Relaxed structures: AgAuI2

In AgAuI2, every I atom was replaced by Cl or Br. Each began in the structure of AgAuI2, and the atoms and the lattice relaxed within its symmetry.

AgAuBr2 (P3m1), held on the lattice of AgAuI2, relaxed in PBE+D3(BJ) (VASP):
{"group": "P3m1", "cell": {"a": 4.37, "c": 14.68}, "sites": [["Ag", "1a", 0, 0, 0.8151], ["Ag", "1b", "1/3", "2/3", 0.933], ["Au", "1a", 0, 0, 0.3343], ["Au", "1c", "2/3", "1/3", 0.4175], ["Br", "1a", 0, 0, 0.0067], ["Br", "1a", 0, 0, 0.5177], ["Br", "1b", "1/3", "2/3", 0.7417], ["Br", "1c", "2/3", "1/3", 0.2341]]}
